Relaxed structures: TiMoN2

In TiMoN2, one N atom in 18 was replaced by O or S. All runs used one cell of 36 atoms, in which the atoms and the lattice relaxed.

O substituting for N in TiMoN2 (P-6m2), 1 in 18, relaxed in PBEsol (VASP):
{"group": "R3m", "cell": {"a": 8.62, "c": 16.045}, "sites": [["Mo", "9b", 0.1047, 0.5523, 0.836], ["Mo", "9b", 0.11, 0.555, 0.1662], ["Mo", "9b", 0.11, 0.555, 0.4999], ["N", "3a", 0, 0, 0.2475], ["N", "3a", 0, 0, 0.4168], ["N", "3a", 0, 0, 0.5826], ["N", "3a", 0, 0, 0.7507], ["N", "3a", 0, 0, 0.9163], ["N", "18c", 0.0001, 0.3316, 0.084], ["N", "18c", 0.0017, 0.3338, 0.5835], ["O", "3a", 0, 0, 0.0775], ["Ti", "9b", 0.2209, 0.4419, 0.6651], ["Ti", "9b", 0.2213, 0.1107, 0.3336], ["Ti", "9b", 0.2218, 0.4435, 0.3337]]}

S substituting for N in TiMoN2 (P-6m2), 1 in 18, relaxed in PBEsol (VASP):
{"group": "R3m", "cell": {"a": 8.696, "c": 16.179}, "sites": [["Mo", "9b", 0.0991, 0.5496, 0.8393], ["Mo", "9b", 0.111, 0.5555, 0.1668], ["Mo", "9b", 0.111, 0.5555, 0.4985], ["N", "3a", 0, 0, 0.2519], ["N", "3a", 0, 0, 0.4168], ["N", "3a", 0, 0, 0.5822], ["N", "3a", 0, 0, 0.7497], ["N", "3a", 0, 0, 0.9126], ["N", "18c", 0.0009, 0.3356, 0.0843], ["N", "18c", 0.0021, 0.3354, 0.5831], ["S", "3a", 0, 0, 0.0783], ["Ti", "9b", 0.2137, 0.4274, 0.6611], ["Ti", "9b", 0.2209, 0.1104, 0.3348], ["Ti", "9b", 0.2209, 0.1105, 0.6676]]}
